Relaxed structures: AgIn2Bi

In AgIn2Bi, every Ag atom was replaced by Cu or Au. Each began in the structure of AgIn2Bi, and the atoms and the lattice relaxed within its symmetry.

AgIn2Bi (R3m), relaxed in PBEsol (VASP):
{"group": "R3m", "cell": {"a": 4.527, "c": 17.683}, "sites": [["Ag", "3a", 0, 0, 0.9987], ["Bi", "3a", 0, 0, 0.8288], ["In", "3a", 0, 0, 0.395], ["In", "3a", 0, 0, 0.5969]]}

CuIn2Bi (R3m), relaxed in PBEsol (VASP):
{"group": "R3m", "cell": {"a": 4.32, "c": 17.844}, "sites": [["Bi", "3a", 0, 0, 0.8333], ["Cu", "3a", 0, 0, 0.9922], ["In", "3a", 0, 0, 0.3886], ["In", "3a", 0, 0, 0.6053]]}

AuIn2Bi (R3m), relaxed in PBEsol (VASP):
{"group": "R3m", "cell": {"a": 4.361, "c": 18.945}, "sites": [["Au", "3a", 0, 0, 0.0039], ["Bi", "3a", 0, 0, 0.1679], ["In", "3a", 0, 0, 0.4039], ["In", "3a", 0, 0, 0.6049]]}

AuIn2Bi (R3m), held on the lattice of AgIn2Bi, relaxed in r2SCAN (VASP):
{"group": "R3m", "cell": {"a": 4.54, "c": 18.199}, "sites": [["Au", "3a", 0, 0, 0.0031], ["Bi", "3a", 0, 0, 0.1685], ["In", "3a", 0, 0, 0.4039], ["In", "3a", 0, 0, 0.6051]]}

AuIn2Bi (R3m), held on the lattice of AgIn2Bi, relaxed in PBEsol (VASP):
{"group": "R3m", "cell": {"a": 4.527, "c": 17.683}, "sites": [["Au", "3a", 0, 0, 0.002], ["Bi", "3a", 0, 0, 0.1709], ["In", "3a", 0, 0, 0.4023], ["In", "3a", 0, 0, 0.6055]]}
